LaCoC (P21/c)

The starting structure is a calculated one from the Alexandria database (agm003607511).

Our DFT code relaxed the cell in r2SCAN, with our DFT code's soft PAW datasets, plane waves to 500 eV, Gaussian smearing of 0.1 eV. A copy was also relaxed with PBEsol (our DFT code) and the machine-learned potential PET-OMat-S.

Computing times, on virtual CPUs of a shared AMD EPYC server
Method | k-points | One run
r2SCAN (our DFT code) | 8×5×6 | 1.8 min on 1 CPU
r2SCAN (VASP) | 8×5×6 | not given
PBEsol (our DFT code) | 8×5×6 | 68 s on 1 CPU
r2SCAN+rVV10 (our DFT code) | 8×5×6 | 1.7 min on 1 CPU
HSE12s+SOC (our DFT code) | 8×5×6 | 17 min on 16 CPUs
HSE06 (our DFT code) | 8×5×6 | 71 s on 8 CPUs
PET-OMat-S | n/a | under 1 s on 1 CPU
One run is the wall time to compute the 12-atom cell from scratch, at fixed geometry with those k-points, plus any analysis of its bands, orbitals and charges, which differs between methods.

The properties listed below are for a state with no moment on Co. The formation energy's elemental references include diamond-cubic C. The density of states is a broadened average over interpolated bands, and can be 20% or more from the value at the Fermi level itself.

Formation energy (eV/atom): r2SCAN gives −0.252, PBEsol gives −0.286, PET-OMat-S gives −0.263
Volume per atom (Å³): r2SCAN gives 15.58, PBEsol gives 15.08, PET-OMat-S gives 15.59
Bulk modulus (GPa): PBEsol gives 129, PET-OMat-S gives 111
Density of states within 0.4 eV of E_F (states/eV per atom): r2SCAN gives 0.47, PBEsol gives 0.54
Shear modulus (GPa): PBEsol gives 45, PET-OMat-S gives 41
Debye temperature from elasticity (K): PBEsol gives 327, PET-OMat-S gives 313
Highest phonon at Γ (cm⁻¹): PBEsol gives 719, PET-OMat-S gives 700

It has no band gap in r2SCAN.

At 0 K, PBEsol finds no imaginary vibration at the zone centre.

The crystal is monoclinic (P21/c). Its primitive cell in extended XYZ format, in Å:
12
Lattice="5.3326 0 0.0268 0 6.2501 0 -3.3159 0 5.5913" pbc="T T T"
C 1.35 4.186 1.754
C 0.667 2.065 3.864
C 2.324 1.06 1.068
C -0.308 5.19 4.55
Co 0.349 3.874 3.376
Co 1.668 2.376 2.242
Co 0.01 0.749 5.037
Co 2.007 5.502 0.581
La -0.24 0.262 1.897
La 2.257 5.989 3.721
La 3.915 3.387 0.925
La -1.898 2.864 4.693